Relaxed structures: In2PSb

Hydrostatic pressure was applied to In2PSb. The atoms and the lattice relaxed at each pressure.

In2PSb (R3m), relaxed in LDA (VASP):
{"group": "R3m", "cell": {"a": 4.34, "c": 21.39}, "sites": [["In", "3a", 0, 0, 0.5076], ["In", "3a", 0, 0, 0.9932], ["P", "3a", 0, 0, 0.6256], ["Sb", "3a", 0, 0, 0.1237]]}

In2PSb (R3m), relaxed in r2SCAN+SOC (our DFT code):
{"group": "R3m", "cell": {"a": 4.401, "c": 21.676}, "sites": [["In", "3a", 0, 0, 0.5074], ["In", "3a", 0, 0, 0.9933], ["P", "3a", 0, 0, 0.6254], ["Sb", "3a", 0, 0, 0.1239]]}

In2PSb (R3m), at 1.5 GPa, relaxed in r2SCAN (our DFT code):
{"group": "R3m", "cell": {"a": 4.362, "c": 21.499}, "sites": [["In", "3a", 0, 0, 0.0068], ["In", "3a", 0, 0, 0.4925], ["P", "3a", 0, 0, 0.3744], ["Sb", "3a", 0, 0, 0.8763]]}

In2PSb (R3m), at 1.5 GPa, relaxed in PBEsol (our DFT code):
{"group": "R3m", "cell": {"a": 4.336, "c": 21.393}, "sites": [["In", "3a", 0, 0, 0.007], ["In", "3a", 0, 0, 0.4922], ["P", "3a", 0, 0, 0.3742], ["Sb", "3a", 0, 0, 0.8766]]}

In2PSb (R3m), at 1.5 GPa, relaxed in LDA (VASP):
{"group": "R3m", "cell": {"a": 4.302, "c": 21.221}, "sites": [["In", "3a", 0, 0, 0.5077], ["In", "3a", 0, 0, 0.9931], ["P", "3a", 0, 0, 0.6258], ["Sb", "3a", 0, 0, 0.1234]]}

In2PSb (R3m), at 1.5 GPa, relaxed in r2SCAN+SOC (our DFT code):
{"group": "R3m", "cell": {"a": 4.36, "c": 21.497}, "sites": [["In", "3a", 0, 0, 0.0068], ["In", "3a", 0, 0, 0.4924], ["P", "3a", 0, 0, 0.3744], ["Sb", "3a", 0, 0, 0.8764]]}

In2PSb (R3m), at 3 GPa, relaxed in r2SCAN (our DFT code):
{"group": "R3m", "cell": {"a": 4.326, "c": 21.342}, "sites": [["In", "3a", 0, 0, 0.0069], ["In", "3a", 0, 0, 0.4923], ["P", "3a", 0, 0, 0.3742], ["Sb", "3a", 0, 0, 0.8766]]}

In2PSb (R3m), at 3 GPa, relaxed in LDA (VASP):
{"group": "R3m", "cell": {"a": 4.268, "c": 21.076}, "sites": [["In", "3a", 0, 0, 0.0071], ["In", "3a", 0, 0, 0.4921], ["P", "3a", 0, 0, 0.374], ["Sb", "3a", 0, 0, 0.8768]]}

In2PSb (R3m), at 3 GPa, relaxed in r2SCAN+SOC (our DFT code):
{"group": "R3m", "cell": {"a": 4.324, "c": 21.34}, "sites": [["In", "3a", 0, 0, 0.5077], ["In", "3a", 0, 0, 0.9931], ["P", "3a", 0, 0, 0.6258], ["Sb", "3a", 0, 0, 0.1234]]}

In2PSb (R3m), at 6 GPa, relaxed in r2SCAN (our DFT code):
{"group": "R3m", "cell": {"a": 4.263, "c": 21.073}, "sites": [["In", "3a", 0, 0, 0.508], ["In", "3a", 0, 0, 0.9929], ["P", "3a", 0, 0, 0.6261], ["Sb", "3a", 0, 0, 0.123]]}

In2PSb (R3m), at 6 GPa, relaxed in PBEsol (our DFT code):
{"group": "R3m", "cell": {"a": 4.237, "c": 20.964}, "sites": [["In", "3a", 0, 0, 0.0074], ["In", "3a", 0, 0, 0.4918], ["P", "3a", 0, 0, 0.3736], ["Sb", "3a", 0, 0, 0.8772]]}

In2PSb (R3m), at 6 GPa, relaxed in LDA (VASP):
{"group": "R3m", "cell": {"a": 4.209, "c": 20.823}, "sites": [["In", "3a", 0, 0, 0.5082], ["In", "3a", 0, 0, 0.9927], ["P", "3a", 0, 0, 0.6263], ["Sb", "3a", 0, 0, 0.1228]]}

In2PSb (R3m), at 6 GPa, relaxed in r2SCAN+SOC (our DFT code):
{"group": "R3m", "cell": {"a": 4.262, "c": 21.072}, "sites": [["In", "3a", 0, 0, 0.0071], ["In", "3a", 0, 0, 0.492], ["P", "3a", 0, 0, 0.3739], ["Sb", "3a", 0, 0, 0.877]]}
